Relaxed structures: ZrPt4Pd

Films of ZrPt4Pd with (010) faces were cut to different thicknesses. Each has the bulk's composition, and bare surfaces. Indices refer to the conventional cell of the ordered crystal (Cmcm). The in-plane lattice was held at the bulk's, and all atoms relaxed.

ZrPt4Pd (Cmcm), relaxed in PBEsol:
{"group": "Cmcm", "cell": {"a": 3.935, "b": 11.87, "c": 8.011}, "sites": [["Pd", "4c", 0, 0.1699, 0.25], ["Pt", "4a", 0, 0, 0], ["Pt", "4c", 0, 0.4975, 0.75], ["Pt", "8f", 0, 0.3347, 0.0005], ["Zr", "4c", 0, 0.1661, 0.75]]}

The (010) surface of ZrPt4Pd (Cmcm), 5.9 Å film, relaxed in r2SCAN:
12
Lattice="8.0754 0 0 0 3.9508 0 0 0 17.0329" pbc="T T F"
Pd 2.019 1.975 6.518
Zr 6.057 1.975 6.539
Pt 0 0 6.621
Pt 4.037 0 6.621
Pt 6.057 0 8.466
Pt 0 1.975 8.516
Pt 4.038 1.975 8.516
Pt 2.019 0 8.567
Pt 0 0 10.412
Pt 4.038 0 10.412
Zr 2.019 1.975 10.494
Pd 6.057 1.975 10.515

The (010) surface of ZrPt4Pd (Cmcm), 5.9 Å film, relaxed in PBEsol:
12
Lattice="8.0105 0 0 0 3.935 0 0 0 17.0329" pbc="T T F"
Zr 6.008 1.967 6.539
Pt 0.022 0 6.64
Pt 3.983 0 6.64
Pd 2.003 1.967 6.55
Pt 6.008 0 8.448
Pt 0 1.967 8.516
Pt 4.005 1.967 8.516
Pt 2.003 0 8.585
Pt 4.028 0 10.393
Pt 7.988 0 10.393
Zr 2.003 1.967 10.494
Pd 6.008 1.967 10.483

The (010) surface of ZrPt4Pd (Cmcm), 11.9 Å film, relaxed in r2SCAN:
24
Lattice="8.0754 0 0 0 3.9508 0 0 0 22.9677" pbc="T T F"
Pd 2.019 1.975 6.492
Zr 6.057 1.975 6.521
Pt 4.065 0 6.601
Pt 8.048 0 6.601
Pt 2.019 0 8.48
Pt 6.057 0 8.46
Pt 0.003 1.975 8.513
Pt 4.034 1.975 8.513
Pt 4.051 0 10.476
Pt 8.062 0 10.476
Zr 2.019 1.975 10.491
Pd 6.057 1.975 10.519
Pd 2.019 0 12.449
Zr 6.057 0 12.476
Pt 0.013 1.975 12.492
Pt 4.024 1.975 12.492
Pt 4.041 0 14.455
Pt 8.072 0 14.455
Pt 2.019 1.975 14.508
Pt 6.057 1.975 14.488
Zr 2.019 0 16.446
Pt 0.027 1.975 16.366
Pt 4.01 1.975 16.366
Pd 6.057 0 16.476

The (010) surface of ZrPt4Pd (Cmcm), 11.9 Å film, relaxed in PBEsol:
24
Lattice="8.0105 0 0 0 3.935 0 0 0 22.9677" pbc="T T F"
Pd 2.003 1.967 6.541
Zr 6.008 1.967 6.549
Pt 4.013 0 6.643
Pt 8.003 0 6.643
Pt 2.003 0 8.511
Pt 6.008 0 8.477
Pt 4.009 1.967 8.529
Pt 8.007 1.967 8.529
Pt 4.019 0 10.48
Pt 7.997 0 10.48
Zr 2.003 1.967 10.505
Pd 6.008 1.967 10.522
Pd 2.003 0 12.446
Zr 6.008 0 12.463
Pt 0.013 1.967 12.488
Pt 3.992 1.967 12.488
Pt 0.004 0 14.439
Pt 4.002 0 14.439
Pt 2.003 1.967 14.49
Pt 6.008 1.967 14.457
Pt 0.008 1.967 16.324
Pt 3.998 1.967 16.324
Zr 2.003 0 16.419
Pd 6.008 0 16.426

The (010) surface of ZrPt4Pd (Cmcm), 17.8 Å film, relaxed in r2SCAN:
36
Lattice="8.0754 0 0 0 3.9508 0 0 0 28.9025" pbc="T T F"
Pd 2.019 1.975 6.469
Zr 6.057 1.975 6.496
Pt 4.066 0 6.575
Pt 8.047 0 6.575
Pt 6.057 0 8.439
Pt 2.019 0 8.457
Pt 0 1.975 8.484
Pt 4.038 1.975 8.484
Pt 4.052 0 10.449
Pt 8.061 0 10.449
Zr 2.019 1.975 10.463
Pd 6.057 1.975 10.5
Pd 2.019 0 12.41
Zr 6.057 0 12.462
Pt 0 1.975 12.475
Pt 4.037 1.975 12.475
Pt 2.019 1.975 14.425
Pt 0 0 14.451
Pt 4.038 0 14.451
Pt 6.057 1.975 14.477
Zr 2.019 0 16.44
Pt 0 1.975 16.427
Pt 4.038 1.975 16.427
Pd 6.057 0 16.492
Pd 2.019 1.975 18.403
Zr 6.057 1.975 18.44
Pt 0.014 0 18.454
Pt 4.023 0 18.454
Pt 6.057 0 20.445
Pt 0 1.975 20.418
Pt 4.037 1.975 20.418
Pt 2.019 0 20.463
Pt 0.029 0 22.328
Pt 4.009 0 22.328
Zr 2.019 1.975 22.406
Pd 6.057 1.975 22.434

The (010) surface of ZrPt4Pd (Cmcm), 17.8 Å film, relaxed in PBEsol:
36
Lattice="8.0105 0 0 0 3.935 0 0 0 28.9025" pbc="T T F"
Pd 2.003 1.967 6.541
Zr 6.008 1.967 6.548
Pt 4.011 0 6.643
Pt 8.004 0 6.643
Pt 2.003 0 8.512
Pt 6.008 0 8.478
Pt 4.013 1.967 8.526
Pt 8.003 1.967 8.526
Pt 4.019 0 10.477
Pt 7.996 0 10.477
Zr 2.003 1.967 10.501
Pd 6.008 1.967 10.525
Pd 2.003 0 12.433
Zr 6.008 0 12.474
Pt 0 1.967 12.491
Pt 4.005 1.967 12.491
Pt 2.003 1.967 14.426
Pt 0 0 14.451
Pt 4.005 0 14.451
Pt 6.008 1.967 14.476
Zr 2.003 0 16.428
Pt 0 1.967 16.412
Pt 4.005 1.967 16.412
Pd 6.008 0 16.469
Pt 0.014 0 18.425
Pt 3.991 0 18.425
Pd 2.003 1.967 18.377
Zr 6.008 1.967 18.401
Pt 2.003 0 20.425
Pt 6.008 0 20.39
Pt 0.008 1.967 20.377
Pt 3.998 1.967 20.377
Pt 0.006 0 22.259
Pt 3.999 0 22.259
Zr 2.003 1.967 22.355
Pd 6.008 1.967 22.362
